Relaxed structures: RuCo11

Biaxial strain was applied to RuCo11 in the (001) plane. Positive strain is tensile. Indices refer to the conventional cell of the ordered crystal (Pmm2). On the hexagonal axes of the simpler crystal in which Co and Ru aren't told apart, (001) is of the type {10-10}. The atoms and the rest of the lattice relaxed, so that the only stress is the imposed one.

RuCo11 (Pmm2), -1% biaxial strain in the (001) plane, spin-polarized, relaxed in PBE:
{"group": "Pmm2", "cell": {"a": 2.496, "b": 12.039, "c": 4.402}, "sites": [["Co", "1b", 0, 0.5, 0.6651], ["Co", "1c", 0.5, 0, 0.8336], ["Co", "1d", 0.5, 0.5, 0.1648], ["Co", "2g", 0, 0.1697, 0.6688], ["Co", "2g", 0, 0.3348, 0.3369], ["Co", "2h", 0.5, 0.1718, 0.1611], ["Co", "2h", 0.5, 0.3355, 0.8355], ["Ru", "1a", 0, 0, 0.3319]]}

RuCo11 (Pmm2), -2% biaxial strain in the (001) plane, spin-polarized, relaxed in PBE:
{"group": "Pmm2", "cell": {"a": 2.47, "b": 11.917, "c": 4.437}, "sites": [["Co", "1b", 0, 0.5, 0.6633], ["Co", "1c", 0.5, 0, 0.8356], ["Co", "1d", 0.5, 0.5, 0.1631], ["Co", "2g", 0, 0.1698, 0.6673], ["Co", "2g", 0, 0.3348, 0.3387], ["Co", "2h", 0.5, 0.1717, 0.1588], ["Co", "2h", 0.5, 0.3355, 0.8371], ["Ru", "1a", 0, 0, 0.3341]]}

RuCo11 (Pmm2), -3% biaxial strain in the (001) plane, spin-polarized, relaxed in PBE:
{"group": "Pmm2", "cell": {"a": 2.445, "b": 11.796, "c": 4.475}, "sites": [["Co", "1b", 0, 0.5, 0.6614], ["Co", "1c", 0.5, 0, 0.8373], ["Co", "1d", 0.5, 0.5, 0.1614], ["Co", "2g", 0, 0.1698, 0.6661], ["Co", "2g", 0, 0.3348, 0.3404], ["Co", "2h", 0.5, 0.1718, 0.1568], ["Co", "2h", 0.5, 0.3356, 0.8386], ["Ru", "1a", 0, 0, 0.3361]]}

RuCo11 (Pmm2), -3% biaxial strain in the (001) plane, other dimensions held, spin-polarized, relaxed in PBE:
{"group": "Pmm2", "cell": {"a": 2.445, "b": 11.796, "c": 4.368}, "sites": [["Co", "1b", 0, 0.5, 0.6636], ["Co", "1c", 0.5, 0, 0.8365], ["Co", "1d", 0.5, 0.5, 0.1635], ["Co", "2g", 0, 0.1697, 0.6676], ["Co", "2g", 0, 0.3347, 0.3378], ["Co", "2h", 0.5, 0.1716, 0.1591], ["Co", "2h", 0.5, 0.3354, 0.8361], ["Ru", "1a", 0, 0, 0.3353]]}
